Relaxed structures: CdZn3O4

One point defect at a time was put into CdZn3O4: Zn vacancy (site 1 of 3); Cd-on-Zn antisite (site 2 of 3). The perfect cell has 32 atoms. Its lattice was held, and the atoms relaxed.

A neutral Zn vacancy (site 1 of 3) in CdZn3O4 (P3m1), 32-atom cell, spin-polarized, relaxed in PBEsol (Quantum ESPRESSO):
{"group": "P3m1", "cell": {"a": 6.586, "c": 10.887}, "sites": [["Cd", "1a", 0, 0, 0.7528], ["Cd", "3d", 0.5001, 0.0001, 0.7575], ["O", "1a", 0, 0, 0.4473], ["O", "1a", 0, 0, 0.9556], ["O", "1c", "2/3", "1/3", 0.1967], ["O", "1c", "2/3", "1/3", 0.6655], ["O", "3d", 0.1684, 0.3368, 0.6645], ["O", "3d", 0.1801, 0.3602, 0.1925], ["O", "3d", 0.5001, 0.0003, 0.432], ["O", "3d", 0.5004, 0.0007, 0.9577], ["Zn", "1c", "2/3", "1/3", 0.015], ["Zn", "1c", "2/3", "1/3", 0.4869], ["Zn", "3d", 0.0009, 0.5004, 0.2504], ["Zn", "3d", 0.1649, 0.3298, 0.0177], ["Zn", "3d", 0.165, 0.33, 0.4841]]}

A neutral Cd-on-Zn antisite (site 2 of 3) in CdZn3O4 (P3m1), 32-atom cell, relaxed in PBEsol (Quantum ESPRESSO):
{"group": "P3m1", "cell": {"a": 6.586, "c": 10.887}, "sites": [["Cd", "1a", 0, 0, 0.0152], ["Cd", "1b", "1/3", "2/3", 0.7625], ["Cd", "3d", 0.3355, 0.1677, 0.7508], ["O", "1a", 0, 0, 0.2134], ["O", "1a", 0, 0, 0.6636], ["O", "1b", "1/3", "2/3", 0.4285], ["O", "1b", "1/3", "2/3", 0.9632], ["O", "3d", 0.0076, 0.5038, 0.6646], ["O", "3d", 0.3359, 0.1679, 0.4346], ["O", "3d", 0.3574, 0.1787, 0.9505], ["O", "3d", 0.5006, 0.0012, 0.1951], ["Zn", "1a", 0, 0, 0.4852], ["Zn", "1b", "1/3", "2/3", 0.249], ["Zn", "3d", 0.0033, 0.5017, 0.4876], ["Zn", "3d", 0.3384, 0.1692, 0.2553], ["Zn", "3d", 0.501, 0.0019, 0.0147]]}
